Relaxed structures: W4S5Se3

In W4S5Se3, every W atom was replaced by Nb, Mo or Re. Each began in the structure of W4S5Se3, and the atoms and the lattice relaxed within its symmetry.

W4S5Se3 (P3m1), relaxed in rVV10:
{"group": "P3m1", "cell": {"a": 3.263, "c": 25.502}, "sites": [["S", "1b", "1/3", "2/3", 0.3105], ["S", "1b", "1/3", "2/3", 0.4335], ["S", "1c", "2/3", "1/3", 0.0674], ["S", "1c", "2/3", "1/3", 0.1904], ["S", "1c", "2/3", "1/3", 0.6859], ["Se", "1b", "1/3", "2/3", 0.8088], ["Se", "1b", "1/3", "2/3", 0.9445], ["Se", "1c", "2/3", "1/3", 0.5567], ["W", "1b", "1/3", "2/3", 0.1289], ["W", "1b", "1/3", "2/3", 0.6249], ["W", "1c", "2/3", "1/3", 0.372], ["W", "1c", "2/3", "1/3", 0.8766]]}

Nb4S5Se3 (P3m1), relaxed in rVV10:
{"group": "P3m1", "cell": {"a": 3.423, "c": 25.12}, "sites": [["Nb", "1b", "1/3", "2/3", 0.129], ["Nb", "1b", "1/3", "2/3", 0.6259], ["Nb", "1c", "2/3", "1/3", 0.3714], ["Nb", "1c", "2/3", "1/3", 0.8769], ["S", "1b", "1/3", "2/3", 0.3095], ["S", "1b", "1/3", "2/3", 0.4336], ["S", "1c", "2/3", "1/3", 0.0667], ["S", "1c", "2/3", "1/3", 0.1907], ["S", "1c", "2/3", "1/3", 0.6866], ["Se", "1b", "1/3", "2/3", 0.8081], ["Se", "1b", "1/3", "2/3", 0.9454], ["Se", "1c", "2/3", "1/3", 0.5562]]}

Nb4S5Se3 (P3m1), relaxed in r2SCAN+D3(BJ):
{"group": "P3m1", "cell": {"a": 3.38, "c": 24.968}, "sites": [["Nb", "1b", "1/3", "2/3", 0.1286], ["Nb", "1b", "1/3", "2/3", 0.626], ["Nb", "1c", "2/3", "1/3", 0.3716], ["Nb", "1c", "2/3", "1/3", 0.8768], ["S", "1b", "1/3", "2/3", 0.3101], ["S", "1b", "1/3", "2/3", 0.4333], ["S", "1c", "2/3", "1/3", 0.0668], ["S", "1c", "2/3", "1/3", 0.1899], ["S", "1c", "2/3", "1/3", 0.6863], ["Se", "1b", "1/3", "2/3", 0.809], ["Se", "1b", "1/3", "2/3", 0.9443], ["Se", "1c", "2/3", "1/3", 0.5573]]}

Nb4S5Se3 (P3m1), relaxed in HSE06+D3(BJ):
{"group": "P3m1", "cell": {"a": 3.319, "c": 24.08}, "sites": [["Nb", "1b", "1/3", "2/3", 0.1281], ["Nb", "1b", "1/3", "2/3", 0.6265], ["Nb", "1c", "2/3", "1/3", 0.372], ["Nb", "1c", "2/3", "1/3", 0.8765], ["S", "1b", "1/3", "2/3", 0.3083], ["S", "1b", "1/3", "2/3", 0.4358], ["S", "1c", "2/3", "1/3", 0.0641], ["S", "1c", "2/3", "1/3", 0.1916], ["S", "1c", "2/3", "1/3", 0.6891], ["Se", "1b", "1/3", "2/3", 0.8062], ["Se", "1b", "1/3", "2/3", 0.9465], ["Se", "1c", "2/3", "1/3", 0.5554]]}

Mo4S5Se3 (P3m1), relaxed in rVV10 (doubtful):
{"group": "P3m1", "cell": {"a": 3.266, "c": 25.38}, "sites": [["Mo", "1b", "1/3", "2/3", 0.1289], ["Mo", "1b", "1/3", "2/3", 0.6249], ["Mo", "1c", "2/3", "1/3", 0.3719], ["Mo", "1c", "2/3", "1/3", 0.8767], ["S", "1b", "1/3", "2/3", 0.3104], ["S", "1b", "1/3", "2/3", 0.4334], ["S", "1c", "2/3", "1/3", 0.0674], ["S", "1c", "2/3", "1/3", 0.1904], ["S", "1c", "2/3", "1/3", 0.6859], ["Se", "1b", "1/3", "2/3", 0.8089], ["Se", "1b", "1/3", "2/3", 0.9444], ["Se", "1c", "2/3", "1/3", 0.5567]]}

Mo4S5Se3 (P3m1), relaxed in HSE06+D3(BJ):
{"group": "P3m1", "cell": {"a": 3.154, "c": 24.256}, "sites": [["Mo", "1b", "1/3", "2/3", 0.1283], ["Mo", "1b", "1/3", "2/3", 0.6252], ["Mo", "1c", "2/3", "1/3", 0.3725], ["Mo", "1c", "2/3", "1/3", 0.8764], ["S", "1b", "1/3", "2/3", 0.3091], ["S", "1b", "1/3", "2/3", 0.4358], ["S", "1c", "2/3", "1/3", 0.0649], ["S", "1c", "2/3", "1/3", 0.1916], ["S", "1c", "2/3", "1/3", 0.6881], ["Se", "1b", "1/3", "2/3", 0.807], ["Se", "1b", "1/3", "2/3", 0.9458], ["Se", "1c", "2/3", "1/3", 0.5554]]}

Re4S5Se3 (P3m1), unstable to distortion according to a learned potential, relaxed in rVV10:
{"group": "P3m1", "cell": {"a": 3.293, "c": 24.794}, "sites": [["Re", "1b", "1/3", "2/3", 0.1303], ["Re", "1b", "1/3", "2/3", 0.6249], ["Re", "1c", "2/3", "1/3", 0.371], ["Re", "1c", "2/3", "1/3", 0.8775], ["S", "1b", "1/3", "2/3", 0.3111], ["S", "1b", "1/3", "2/3", 0.4322], ["S", "1c", "2/3", "1/3", 0.0694], ["S", "1c", "2/3", "1/3", 0.1903], ["S", "1c", "2/3", "1/3", 0.6841], ["Se", "1b", "1/3", "2/3", 0.8086], ["Se", "1b", "1/3", "2/3", 0.9473], ["Se", "1c", "2/3", "1/3", 0.5531]]}

Re4S5Se3 (P3m1), unstable to distortion according to a learned potential, relaxed in r2SCAN+D3(BJ):
{"group": "P3m1", "cell": {"a": 3.291, "c": 24.254}, "sites": [["Re", "1b", "1/3", "2/3", 0.1289], ["Re", "1b", "1/3", "2/3", 0.6251], ["Re", "1c", "2/3", "1/3", 0.3724], ["Re", "1c", "2/3", "1/3", 0.8766], ["S", "1b", "1/3", "2/3", 0.3131], ["S", "1b", "1/3", "2/3", 0.4321], ["S", "1c", "2/3", "1/3", 0.0693], ["S", "1c", "2/3", "1/3", 0.1883], ["S", "1c", "2/3", "1/3", 0.6837], ["Se", "1b", "1/3", "2/3", 0.8093], ["Se", "1b", "1/3", "2/3", 0.944], ["Se", "1c", "2/3", "1/3", 0.5571]]}

Re4S5Se3 (P3m1), unstable to distortion according to a learned potential, relaxed in HSE06+D3(BJ):
{"group": "P3m1", "cell": {"a": 3.109, "c": 24.291}, "sites": [["Re", "1b", "1/3", "2/3", 0.1305], ["Re", "1b", "1/3", "2/3", 0.625], ["Re", "1c", "2/3", "1/3", 0.3709], ["Re", "1c", "2/3", "1/3", 0.8775], ["S", "1b", "1/3", "2/3", 0.3071], ["S", "1b", "1/3", "2/3", 0.4346], ["S", "1c", "2/3", "1/3", 0.0669], ["S", "1c", "2/3", "1/3", 0.1945], ["S", "1c", "2/3", "1/3", 0.6867], ["Se", "1b", "1/3", "2/3", 0.8062], ["Se", "1b", "1/3", "2/3", 0.9492], ["Se", "1c", "2/3", "1/3", 0.5509]]}

Re4S5Se3 (P3m1), held on the lattice of W4S5Se3, spin-polarized, relaxed in rVV10:
{"group": "P3m1", "cell": {"a": 3.263, "c": 25.502}, "sites": [["Re", "1b", "1/3", "2/3", 0.1305], ["Re", "1b", "1/3", "2/3", 0.6247], ["Re", "1c", "2/3", "1/3", 0.371], ["Re", "1c", "2/3", "1/3", 0.8777], ["S", "1b", "1/3", "2/3", 0.3116], ["S", "1b", "1/3", "2/3", 0.4315], ["S", "1c", "2/3", "1/3", 0.0702], ["S", "1c", "2/3", "1/3", 0.19], ["S", "1c", "2/3", "1/3", 0.6829], ["Se", "1b", "1/3", "2/3", 0.8097], ["Se", "1b", "1/3", "2/3", 0.9468], ["Se", "1c", "2/3", "1/3", 0.5534]]}

Re4S5Se3 (P3m1), held on the lattice of W4S5Se3, spin-polarized, relaxed in HSE06+D3(BJ) (doubtful):
{"group": "P3m1", "cell": {"a": 3.162, "c": 24.311}, "sites": [["Re", "1b", "1/3", "2/3", 0.1307], ["Re", "1b", "1/3", "2/3", 0.6243], ["Re", "1c", "2/3", "1/3", 0.3716], ["Re", "1c", "2/3", "1/3", 0.8772], ["S", "1b", "1/3", "2/3", 0.3096], ["S", "1b", "1/3", "2/3", 0.434], ["S", "1c", "2/3", "1/3", 0.0688], ["S", "1c", "2/3", "1/3", 0.1927], ["S", "1c", "2/3", "1/3", 0.6847], ["Se", "1b", "1/3", "2/3", 0.807], ["Se", "1b", "1/3", "2/3", 0.9473], ["Se", "1c", "2/3", "1/3", 0.552]]}
